Relaxed structures: Ca2Al2O5

In Ca2Al2O5, one Al atom in 8 (6-fold site) was replaced by Zn or Ga. All runs used one cell of 36 atoms, in which the atoms and the lattice relaxed.

Zn substituting for Al (6-fold site) in Ca2Al2O5 (Ima2), 1 in 8, relaxed in r2SCAN:
36
Lattice="-0.0179 5.4885 -5.2083 0.0191 -5.4929 -5.2127 -7.2339 2.7689 -2.6033" pbc="T T T"
O -3.594 0.765 -11.065
O -4.993 3.197 -10.642
Zn -7.225 2.766 -10.465
Al -3.553 2.344 -10.232
O -0.2 1.429 -9.185
O -7.044 1.373 -9.118
O -3.625 1.99 -8.473
O -2.241 -0.439 -8.013
O -5.264 -0.261 -7.92
O -5.191 5.181 -7.936
Al -7.236 5.51 -7.858
Ca -5.625 -2.559 -7.778
Ca -1.56 -2.587 -7.837
Ca -5.665 2.917 -7.841
Ca -1.583 2.894 -7.816
Al -3.682 0.42 -7.621
O -7.052 6.814 -6.588
O -7.076 1.406 -6.54
O -0.186 1.403 -6.504
O -3.623 0.793 -5.869
Al 0.004 -2.746 -5.255
O -1.96 -2.448 -5.324
O -5.178 3.093 -5.33
O -2.05 3.056 -5.326
Ca -1.58 -0.155 -5.25
Ca -5.655 -0.141 -5.225
Ca -1.594 5.324 -5.158
Ca -5.668 5.361 -5.215
Al -3.623 2.348 -5.002
O -7.075 1.414 -3.949
O -0.157 1.372 -3.943
O -3.623 1.98 -3.251
O -2.052 -0.32 -2.745
Al -0.007 -0.001 -2.644
Al -3.607 0.417 -2.402
O -0.162 1.341 -1.351

Zn substituting for Al (6-fold site) in Ca2Al2O5 (Ima2), 1 in 8, relaxed in PBEsol:
36
Lattice="-0.0167 5.4864 -5.1991 0.018 -5.4908 -5.2035 -7.2118 2.7664 -2.5987" pbc="T T T"
O -3.584 0.749 -11.033
O -4.986 3.203 -10.635
Zn -7.205 2.764 -10.446
Al -3.544 2.345 -10.216
O -0.21 1.429 -9.164
O -7.012 1.374 -9.103
O -3.615 2.004 -8.445
O -2.225 -0.446 -8.013
O -5.25 -0.275 -7.912
O -5.181 5.169 -7.93
Ca -5.612 -2.556 -7.759
Ca -1.553 -2.581 -7.823
Ca -5.652 2.918 -7.826
Ca -1.575 2.897 -7.799
Al -7.21 5.507 -7.845
Al -3.668 0.416 -7.609
O -7.021 6.812 -6.572
O -7.047 1.402 -6.53
O -0.195 1.397 -6.493
O -3.611 0.778 -5.846
O -1.954 -2.433 -5.325
O -5.17 3.098 -5.328
O -2.038 3.064 -5.324
Al 0.002 -2.745 -5.246
Ca -1.571 -0.157 -5.236
Ca -5.641 -0.148 -5.217
Ca -5.653 5.354 -5.204
Ca -1.586 5.317 -5.145
Al -3.613 2.349 -4.993
O -7.046 1.412 -3.941
O -0.162 1.374 -3.936
O -3.612 1.992 -3.232
O -2.04 -0.331 -2.749
Al -0.004 -0.001 -2.639
Al -3.596 0.413 -2.398
O -0.168 1.34 -1.346

Ga substituting for Al (6-fold site) in Ca2Al2O5 (Ima2), 1 in 8, relaxed in r2SCAN:
36
Lattice="-0.0064 5.4441 -5.2533 0.0065 -5.4446 -5.2538 -7.179 2.7306 -2.6266" pbc="T T T"
O -3.587 0.758 -11.166
O -5.088 3.092 -10.668
Al -3.568 2.319 -10.303
O -0.181 1.404 -9.253
O -7.004 1.358 -9.213
O -3.592 1.972 -8.543
O -2.092 -0.364 -8.04
O -5.174 -0.296 -7.997
O -5.155 5.129 -8.009
Ca -5.624 -2.566 -7.893
Ca -1.538 -2.597 -7.895
Ga 0 -0.001 -7.93
Ca -5.635 2.869 -7.88
Ca -1.55 2.876 -7.887
Al -7.178 5.452 -7.929
Al -3.61 0.411 -7.676
O -7.026 1.364 -6.603
O -0.176 1.375 -6.585
O -7.004 6.766 -6.63
O -3.585 0.765 -5.919
O -2.002 -2.41 -5.381
O -5.147 3.04 -5.377
O -2.027 3.038 -5.375
Al -0.001 -2.722 -5.3
Ca -5.634 -0.118 -5.267
Ca -1.547 -0.141 -5.253
Ca -5.636 5.299 -5.262
Ca -1.552 5.298 -5.267
Al -3.586 2.319 -5.046
O -7.023 1.389 -3.985
O -0.153 1.371 -3.981
O -3.593 1.965 -3.289
O -2.032 -0.309 -2.751
Al 0 0.001 -2.673
Al -3.593 0.41 -2.419
O -0.154 1.34 -1.358

Ga substituting for Al (6-fold site) in Ca2Al2O5 (Ima2), 1 in 8, relaxed in PBEsol:
36
Lattice="-0.0066 5.444 -5.2481 0.0067 -5.4445 -5.2486 -7.1565 2.7309 -2.624" pbc="T T T"
O -3.576 0.747 -11.145
O -5.073 3.104 -10.667
Al -3.557 2.322 -10.293
O -6.973 1.361 -9.204
O -0.189 1.407 -9.244
O -3.581 1.983 -8.524
O -2.085 -0.376 -8.042
O -5.161 -0.306 -7.996
O -5.142 5.119 -8.01
Ca -5.608 -2.563 -7.885
Ca -1.53 -2.594 -7.886
Ga 0 0 -7.923
Ca -5.62 2.872 -7.872
Ca -1.544 2.879 -7.879
Al -7.157 5.45 -7.919
Al -3.598 0.409 -7.668
O -6.998 1.364 -6.595
O -0.184 1.373 -6.577
O -6.974 6.765 -6.621
O -3.574 0.755 -5.902
O -1.993 -2.399 -5.383
O -2.017 3.048 -5.377
O -5.135 3.05 -5.379
Al 0 -2.72 -5.296
Ca -5.619 -0.12 -5.262
Ca -5.62 5.296 -5.256
Ca -1.545 5.295 -5.261
Ca -1.54 -0.144 -5.247
Al -3.575 2.322 -5.041
O -6.995 1.386 -3.976
O -0.159 1.369 -3.973
O -3.582 1.976 -3.275
O -2.021 -0.318 -2.756
Al 0 -0.001 -2.667
Al -3.582 0.408 -2.416
O -0.16 1.341 -1.355
